Relaxed structures: Nb3B4

In Nb3B4, one Nb atom in 15 (7-fold site) was replaced by V, Hf or Ta. All runs used one cell of 35 atoms, in which the atoms and the lattice relaxed.

Nb3B4 (C2/m), relaxed in r2SCAN:
{"group": "C2/m", "cell": {"a": 4.56, "b": 14.095, "c": 3.145, "beta": 133.6}, "sites": [["B", "4g", 0, 0.4358, 0], ["B", "4h", 0, 0.3677, 0.5], ["Nb", "2a", 0, 0, 0], ["Nb", "4h", 0, 0.1849, 0.5]]}

Nb3B4 (C2/m), relaxed in PBEsol:
{"group": "C2/m", "cell": {"a": 4.534, "b": 14.033, "c": 3.132, "beta": 133.69}, "sites": [["B", "4g", 0, 0.4356, 0], ["B", "4h", 0, 0.3674, 0.5], ["Nb", "2a", 0, 0, 0], ["Nb", "4h", 0, 0.1851, 0.5]]}

Nb3B4 (started in C2/m), relaxed in HSE06:
{"group": "Immm", "cell": {"a": 3.137, "b": 3.284, "c": 14.024}, "sites": [["B", "4i", 0, 0, 0.4357], ["B", "4j", 0, 0.5, 0.1328], ["Nb", "2a", 0, 0, 0], ["Nb", "4j", 0, 0.5, 0.3151]]}

V substituting for Nb (7-fold site) in Nb3B4 (C2/m), 1 in 15, relaxed in r2SCAN:
35
Lattice="6.2684 -3.2882 0 3.1347 6.5774 0 -4.7016 -1.6446 7.0193" pbc="T T T"
Nb 3.134 0 0.002
Nb 6.267 0.006 0.003
Nb 3.138 3.29 0.004
Nb 6.266 3.288 0.004
Nb 3.136 6.572 0.003
B 4.697 -1.645 0.903
B 1.572 1.645 0.903
B 7.836 1.645 0.905
B 4.701 1.678 0.926
B 4.702 4.9 0.926
B 3.114 -1.673 1.874
B 0 1.644 1.859
B 3.154 1.673 1.874
B 6.249 1.672 1.874
B 3.154 4.906 1.874
Nb 4.694 -3.292 2.596
Nb 1.571 -0.002 2.595
Nb 4.698 0.003 2.595
Nb 1.574 3.292 2.596
V 4.702 3.289 2.554
Nb 0.01 -1.653 4.409
Nb 3.122 -1.657 4.406
Nb 0 1.644 4.42
Nb 3.146 1.657 4.406
Nb -0.01 4.942 4.409
B 1.567 -3.289 5.149
B -1.566 -0.002 5.16
B 1.57 0.003 5.158
B 4.699 -0.003 5.158
B 1.566 3.291 5.16
B 0.002 -3.29 6.115
B -3.137 0.001 6.115
B -0.001 0 6.12
B 3.134 0 6.112
B 0.001 3.289 6.12

V substituting for Nb (7-fold site) in Nb3B4 (C2/m), 1 in 15, relaxed in PBEsol:
35
Lattice="6.2423 -3.2641 0 3.1216 6.5292 0 -4.6819 -1.6325 6.9891" pbc="T T T"
Nb 3.121 0 0.002
Nb 6.241 0.006 0.003
Nb 3.124 3.266 0.003
Nb 6.24 3.264 0.003
Nb 3.123 6.524 0.003
B 4.677 -1.633 0.901
B 1.565 1.634 0.901
B 7.803 1.633 0.903
B 4.682 1.665 0.922
B 4.682 4.864 0.922
B 3.102 -1.661 1.869
B 0 1.632 1.854
B 3.141 1.661 1.869
B 6.223 1.659 1.869
B 3.141 4.87 1.869
V 4.682 3.265 2.547
Nb 4.675 -3.268 2.588
Nb 1.565 -0.003 2.587
Nb 4.678 0.003 2.587
Nb 1.567 3.268 2.588
Nb 0.01 -1.64 4.388
Nb 3.11 -1.644 4.385
Nb 0 1.632 4.398
Nb 3.133 1.644 4.385
Nb -0.01 4.905 4.388
B 1.56 -3.264 5.122
B -1.56 -0.003 5.135
B 1.563 0.003 5.133
B 4.679 -0.003 5.133
B 1.56 3.267 5.135
B 0.003 -3.266 6.087
B -3.124 0.001 6.087
B -0.001 0 6.092
B 3.121 0 6.085
B 0.001 3.265 6.092

V substituting for Nb (7-fold site) in Nb3B4 (C2/m), 1 in 15, relaxed in HSE06:
35
Lattice="6.2522 -3.2698 0 3.1263 6.54 0 -4.6892 -1.6351 6.9831" pbc="T T T"
Nb 3.126 0 0.002
Nb 6.25 0.007 0.003
Nb 3.128 3.272 0.003
Nb 6.25 3.268 0.003
Nb 3.128 6.533 0.003
B 4.684 -1.636 0.899
B 1.568 1.636 0.899
B 7.815 1.635 0.9
B 4.689 1.67 0.922
B 4.69 4.871 0.922
B 3.105 -1.665 1.872
B 0 1.635 1.855
B 3.147 1.665 1.872
B 6.232 1.664 1.872
B 3.146 4.877 1.872
V 4.689 3.27 2.541
Nb 4.684 -3.273 2.583
Nb 1.567 -0.002 2.581
Nb 4.685 0.002 2.581
Nb 1.568 3.273 2.583
Nb 0.011 -1.645 4.385
Nb 3.113 -1.649 4.381
Nb 0 1.635 4.397
Nb 3.139 1.649 4.381
Nb -0.011 4.915 4.385
B 1.563 -3.27 5.12
B -1.561 -0.003 5.128
B 1.566 0.004 5.125
B 4.686 -0.003 5.125
B 1.561 3.272 5.128
B 0.001 -3.272 6.084
B -3.128 0.002 6.084
B 0 0 6.088
B 3.126 0 6.08
B 0 3.27 6.088

Hf substituting for Nb (7-fold site) in Nb3B4 (C2/m), 1 in 15, relaxed in r2SCAN:
35
Lattice="6.2906 -3.3131 0 3.1476 6.6305 0 -4.7191 -1.6587 7.0645" pbc="T T T"
Nb 3.146 0.001 0.001
B 4.717 -1.654 0.906
B 4.72 1.648 0.899
B 1.575 1.656 0.906
B 7.865 1.66 0.907
B 4.719 4.984 0.899
B 3.148 -1.644 1.854
B 3.144 1.646 1.854
B 6.297 1.649 1.855
B 0 1.657 1.863
B 3.142 4.983 1.855
Nb 4.718 -3.31 2.611
Nb 1.568 0.002 2.613
Nb 4.723 -0.001 2.613
Nb 1.573 3.312 2.611
Hf 4.72 3.316 2.633
Nb -0.004 -1.651 4.462
Nb 3.156 -1.651 4.467
Nb 0 1.657 4.459
Nb 3.136 1.652 4.467
Nb 0.005 4.966 4.462
B 1.572 -3.314 5.209
B -1.571 -0.004 5.195
B 1.574 0 5.196
B 4.717 0.002 5.196
B 1.572 3.319 5.195
B -0.002 -3.312 6.157
B -3.145 -0.004 6.157
B 0.002 0 6.157
B 3.146 0.001 6.16
B -0.001 3.315 6.157
Nb 1.571 -4.969 7.06
Nb 1.573 -1.66 7.06
Nb -1.573 1.653 7.063
Nb 1.574 1.662 7.063

Hf substituting for Nb (7-fold site) in Nb3B4 (C2/m), 1 in 15, relaxed in PBEsol:
35
Lattice="6.2641 -3.2891 0 3.1344 6.5827 0 -4.6992 -1.6468 7.0325" pbc="T T T"
Nb 3.133 0.001 0.001
B 4.697 -1.642 0.903
B 1.568 1.644 0.903
B 4.7 1.636 0.896
B 7.832 1.648 0.904
B 4.7 4.948 0.896
B 3.135 -1.632 1.85
B 3.13 1.634 1.85
B 0 1.645 1.858
B 6.27 1.637 1.851
B 3.129 4.948 1.851
Nb 4.699 -3.287 2.602
Nb 1.562 0.003 2.604
Nb 4.703 -0.001 2.604
Nb 1.566 3.288 2.602
Hf 4.7 3.292 2.625
Nb -0.004 -1.639 4.438
Nb 3.142 -1.639 4.443
Nb 0 1.645 4.436
Nb 3.123 1.641 4.443
Nb 0.005 4.93 4.438
B 1.565 -3.29 5.185
B -1.565 -0.003 5.168
B 1.567 0 5.169
B 4.698 0.002 5.169
B 1.566 3.294 5.168
B -0.002 -3.288 6.128
B -3.131 -0.004 6.128
B 0.002 0 6.127
B 3.132 0.001 6.13
B -0.001 3.291 6.127
Nb 1.564 -4.933 7.029
Nb 1.566 -1.648 7.029
Nb -1.566 1.642 7.031
Nb 1.567 1.649 7.031

Hf substituting for Nb (7-fold site) in Nb3B4 (C2/m), 1 in 15, relaxed in HSE06:
35
Lattice="6.2754 -3.296 0 3.1395 6.5954 0 -4.7074 -1.6497 7.032" pbc="T T T"
Nb 3.138 0.001 0.001
B 4.705 -1.646 0.902
B 1.571 1.647 0.902
B 4.708 1.637 0.893
B 7.845 1.65 0.903
B 4.708 4.96 0.893
B 3.141 -1.633 1.849
B 3.135 1.634 1.849
B 0 1.649 1.86
B 6.283 1.638 1.851
B 3.133 4.959 1.851
Nb 4.707 -3.293 2.599
Nb 1.564 0.002 2.602
Nb 4.712 -0.001 2.602
Nb 1.57 3.294 2.599
Hf 4.708 3.298 2.622
Nb -0.004 -1.641 4.443
Nb 3.149 -1.642 4.448
Nb 0 1.649 4.44
Nb 3.127 1.643 4.448
Nb 0.005 4.939 4.443
B 1.568 -3.297 5.184
B -1.567 -0.004 5.165
B 1.571 0 5.167
B 4.705 0.001 5.167
B 1.568 3.302 5.165
B -0.002 -3.294 6.128
B -3.137 -0.004 6.128
B 0.002 0 6.128
B 3.138 0.001 6.131
B -0.001 3.298 6.128
Nb 1.568 -4.943 7.028
Nb 1.569 -1.651 7.028
Nb -1.569 1.644 7.031
Nb 1.57 1.653 7.031

Ta substituting for Nb (7-fold site) in Nb3B4 (C2/m), 1 in 15, relaxed in r2SCAN:
35
Lattice="6.2887 -3.3013 0 3.145 6.604 0 -4.7169 -1.6513 7.0438" pbc="T T T"
Nb 3.144 0 0.002
Nb 3.145 3.302 0
Nb 6.289 3.302 0
B 4.716 -1.651 0.904
B 1.573 1.652 0.904
B 4.717 1.654 0.905
B 7.861 1.652 0.906
B 4.717 4.95 0.905
B 3.141 -1.654 1.868
B 0 1.651 1.864
B 3.148 1.655 1.868
B 6.286 1.655 1.868
B 3.148 4.95 1.868
Nb 4.715 -3.301 2.605
Nb 1.572 0 2.605
Nb 4.717 0.001 2.605
Nb 1.574 3.302 2.605
Ta 4.717 3.302 2.604
Nb 0 -1.651 4.439
Nb 3.145 -1.651 4.439
Nb 0 1.651 4.44
Nb 3.144 1.652 4.439
Nb 0 4.953 4.439
B 1.572 -3.302 5.17
B -1.572 0 5.179
B 1.573 0 5.179
B 4.716 0 5.179
B 1.573 3.302 5.179
B 0 -3.302 6.137
B -3.145 0 6.137
B 0 0.001 6.139
B 3.144 0 6.14
B 0 3.301 6.139
Nb 1.572 -1.65 7.042
Nb -1.571 4.952 7.042

Ta substituting for Nb (7-fold site) in Nb3B4 (C2/m), 1 in 15, relaxed in PBEsol:
35
Lattice="6.2625 -3.2775 0 3.1319 6.5563 0 -4.6972 -1.6394 7.0142" pbc="T T T"
Nb 3.131 0 0.002
Nb 3.131 3.278 0
Nb 6.263 3.279 0
B 4.697 -1.639 0.902
B 1.566 1.64 0.902
B 4.697 1.641 0.902
B 7.829 1.64 0.904
B 4.697 4.915 0.902
B 3.129 -1.641 1.862
B 0 1.639 1.859
B 3.134 1.642 1.862
B 6.261 1.642 1.863
B 3.134 4.915 1.863
Nb 4.696 -3.278 2.597
Nb 1.565 0 2.596
Nb 4.698 0 2.596
Nb 1.567 3.278 2.597
Ta 4.697 3.278 2.597
Nb 0 -1.638 4.418
Nb 3.132 -1.639 4.418
Nb 0 1.639 4.418
Nb 3.131 1.639 4.418
Nb 0 4.917 4.418
B 1.565 -3.278 5.147
B -1.566 0 5.154
B 1.566 0 5.154
B 4.697 0 5.154
B 1.566 3.278 5.154
B 0 -3.278 6.11
B -3.132 -0.001 6.11
B 0 0.001 6.112
B 3.131 0 6.112
B 0 3.277 6.112
Nb 1.565 -1.638 7.013
Nb -1.565 4.916 7.013

Ta substituting for Nb (7-fold site) in Nb3B4 (C2/m), 1 in 15, relaxed in HSE06:
35
Lattice="6.2724 -3.2845 0 3.1364 6.5694 0 -4.7044 -1.6424 7.0105" pbc="T T T"
Nb 3.136 0 0.002
Nb 3.136 3.285 0
Nb 6.273 3.285 0
B 4.704 -1.643 0.901
B 1.568 1.643 0.901
B 4.704 1.643 0.9
B 7.841 1.642 0.902
B 4.704 4.926 0.9
B 3.134 -1.644 1.864
B 0 1.642 1.861
B 3.138 1.644 1.864
B 6.27 1.644 1.864
B 3.138 4.926 1.864
Nb 4.703 -3.284 2.593
Nb 1.568 0 2.593
Nb 4.705 0 2.593
Nb 1.569 3.285 2.593
Ta 4.704 3.285 2.594
Nb 0 -1.642 4.418
Nb 3.137 -1.642 4.419
Nb 0 1.642 4.419
Nb 3.135 1.642 4.419
Nb 0 4.926 4.418
B 1.568 -3.285 5.141
B -1.568 0 5.149
B 1.568 0 5.148
B 4.704 0 5.148
B 1.568 3.285 5.149
B 0 -3.284 6.108
B -3.137 0 6.108
B 0 0.001 6.109
B 3.136 0 6.11
B 0 3.284 6.109
Nb 1.568 -1.642 7.009
Nb -1.568 4.927 7.009
